Relaxed structures: MnCoGe

Biaxial strain was applied to MnCoGe in the (0001) plane. Positive strain is tensile. Indices refer to the conventional cell of the ordered crystal (P63/mmc). The atoms and the rest of the lattice relaxed, so that the only stress is the imposed one.

MnCoGe (P63/mmc), +0.8% biaxial strain in the (0001) plane, spin-polarized, relaxed in PBE (VASP):
{"group": "P6_3/mmc", "cell": {"a": 4.113, "c": 5.102}, "sites": [["Co", "2d", "1/3", "2/3", 0.75], ["Ge", "2c", "1/3", "2/3", 0.25], ["Mn", "2a", 0, 0, 0]]}

MnCoGe (P63/mmc), +1.6% biaxial strain in the (0001) plane, spin-polarized, relaxed in PBE (VASP):
{"group": "P6_3/mmc", "cell": {"a": 4.145, "c": 5.082}, "sites": [["Co", "2d", "1/3", "2/3", 0.75], ["Ge", "2c", "1/3", "2/3", 0.25], ["Mn", "2a", 0, 0, 0]]}

MnCoGe (P63/mmc), +2.4% biaxial strain in the (0001) plane, spin-polarized, relaxed in PBE (VASP):
{"group": "P6_3/mmc", "cell": {"a": 4.178, "c": 5.064}, "sites": [["Co", "2d", "1/3", "2/3", 0.75], ["Ge", "2c", "1/3", "2/3", 0.25], ["Mn", "2a", 0, 0, 0]]}

MnCoGe (P63/mmc), +2.4% biaxial strain in the (0001) plane, other dimensions held, spin-polarized, relaxed in PBE (VASP):
{"group": "P6_3/mmc", "cell": {"a": 4.178, "c": 5.124}, "sites": [["Co", "2d", "1/3", "2/3", 0.75], ["Ge", "2c", "1/3", "2/3", 0.25], ["Mn", "2a", 0, 0, 0]]}
